Relaxed structures: Bi2ScAlO6

In Bi2ScAlO6, every Bi atom was replaced by Y or Lu. Each began in the structure of Bi2ScAlO6, and the atoms and the lattice relaxed within its symmetry.

Bi2ScAlO6 (P4/mmm), unstable to distortion according to a learned potential, relaxed in PBE (Quantum ESPRESSO):
{"group": "P4/mmm", "cell": {"a": 3.96, "c": 7.776}, "sites": [["Al", "1b", 0, 0, 0.5], ["Bi", "2h", 0.5, 0.5, 0.259], ["O", "2e", 0, 0.5, 0.5], ["O", "2f", 0, 0.5, 0], ["O", "2g", 0, 0, 0.2665], ["Sc", "1a", 0, 0, 0]]}

Y2ScAlO6 (P4/mmm), unstable to distortion according to a learned potential, relaxed in PBE (Quantum ESPRESSO):
{"group": "P4/mmm", "cell": {"a": 3.887, "c": 7.651}, "sites": [["Al", "1b", 0, 0, 0.5], ["O", "2e", 0, 0.5, 0.5], ["O", "2f", 0, 0.5, 0], ["O", "2g", 0, 0, 0.2656], ["Sc", "1a", 0, 0, 0], ["Y", "2h", 0.5, 0.5, 0.2604]]}

Lu2ScAlO6 (P4/mmm), unstable to distortion according to a learned potential, relaxed in PBE (Quantum ESPRESSO):
{"group": "P4/mmm", "cell": {"a": 3.857, "c": 7.594}, "sites": [["Al", "1b", 0, 0, 0.5], ["Lu", "2h", 0.5, 0.5, 0.2612], ["O", "2e", 0, 0.5, 0.5], ["O", "2f", 0, 0.5, 0], ["O", "2g", 0, 0, 0.2656], ["Sc", "1a", 0, 0, 0]]}
